Crystal record: Ba3Sr3BiSb2Cl3 (Cm)

Ba3Sr3BiSb2Cl3 was derived from BaSrSbI (R3m) by replacing I by Cl, then replacing 33.3% of the Sb by Bi in an ordered pattern.

Structure relaxed by r2SCAN in our DFT code. Relaxed separately: the hybrid HSE06 (our DFT code), PBEsol (our DFT code) and the machine-learned potential PET-MAD-S 1.6.

Computing times, on virtual CPUs of a shared AMD EPYC server
Method | k-points | One run
r2SCAN (our DFT code) | 4×4×4 | 3.8 min on 1 CPU
PBEsol (our DFT code) | 4×4×4 | 2.3 min on 1 CPU
rMS-RPBEl (VASP) | 4×4×4 | not given
LAK (VASP) | 4×4×4 | not given
HSE06 (our DFT code) | 2×2×2 | 1.8 min on 1 CPU
HISS (our DFT code) | 2×2×2 | 2.2 min on 1 CPU
PET-MAD-S 1.6 | n/a | under 1 s on 1 CPU
One run is the wall time to compute the 12-atom cell from scratch, at fixed geometry with those k-points, plus any analysis of its bands, orbitals and charges, which differs between methods. Semilocal runs correct the energies, forces and stresses of HSE06 (our DFT code) and HISS (our DFT code) for a coarse k-mesh, and a single run's time leaves them out.

Spin-orbit coupling is left out of the properties listed below, though the crystal holds Bi and Sb. The HSE06 k-mesh is coarse, which can put its gap about 0.05 eV off.

The crystal is monoclinic (Cm). Its primitive cell in fractional coordinates:
a, b, c = 7.803, 8.503, 8.498 Å; α, β, γ = 119.98°, 111.24°, 79.57°
Sr 0.5478 0.6579 0.8414
Sr 0.5478 0 0.5239
Sr 0.5478 0.3422 0.1835
Bi 0.7643 0 0.2535
Sb 0.7754 0.3322 0.9253
Sb 0.7754 0.6678 0.5931
Cl 0.2915 0.3417 0.4392
Cl 0.2915 0.6583 0.0974
Cl 0.2904 0 0.754
Ba 0.035 0 0.011
Ba 0.0309 0.3334 0.6769
Ba 0.0309 0.6666 0.3436

Property | r2SCAN | HSE06 | PBEsol | PET-MAD-S 1.6
Band gap (eV) | 1.24 | 1.62 | 0.79 | n/a
Formation energy (eV/atom) | −1.820 | −1.707 | −1.571 | −1.842
Volume per atom (Å³) | 37.93 | 38.46 | 36.01 | 38.11
Bulk modulus (GPa) | 21 | n/a | 22 | 22
Harmonic-mean hole mass (m_e) | 0.62 | 0.59 | 0.46 | n/a
Shear modulus (GPa) | 9 | n/a | 10 | 11

In r2SCAN the gap is indirect; the valence edge is mainly Sb p and Bi p; the conduction edge is mainly Ba d and Sr d.

At 0 K, PBEsol finds no imaginary vibration at the zone centre, though HSE06 finds almost no stiffness against one strain.